Relaxed structures: SrO

In SrO, one Sr atom in 16 was replaced by V or Ce. All runs used one cell of 32 atoms, in which the atoms and the lattice relaxed.

V substituting for Sr in SrO (Fm-3m), 1 in 16, spin-polarized, relaxed in PBEsol (VASP):
{"group": "Im-3m", "cell": {"a": 10.155}, "sites": [["O", "8c", 0.25, 0.25, 0.25], ["O", "12d", 0, 0.25, 0.5], ["O", "12e", 0, 0, 0.2315], ["Sr", "6b", 0, 0, 0.5], ["Sr", "24h", 0, 0.2462, 0.2462], ["V", "2a", 0, 0, 0]]}

Ce substituting for Sr in SrO (Fm-3m), 1 in 16, spin-polarized, relaxed in PBEsol (VASP):
{"group": "Im-3m", "cell": {"a": 10.241}, "sites": [["Ce", "2a", 0, 0, 0], ["O", "8c", 0.25, 0.25, 0.25], ["O", "12d", 0, 0.25, 0.5], ["O", "12e", 0, 0, 0.2377], ["Sr", "6b", 0, 0, 0.5], ["Sr", "24h", 0, 0.2507, 0.2507]]}
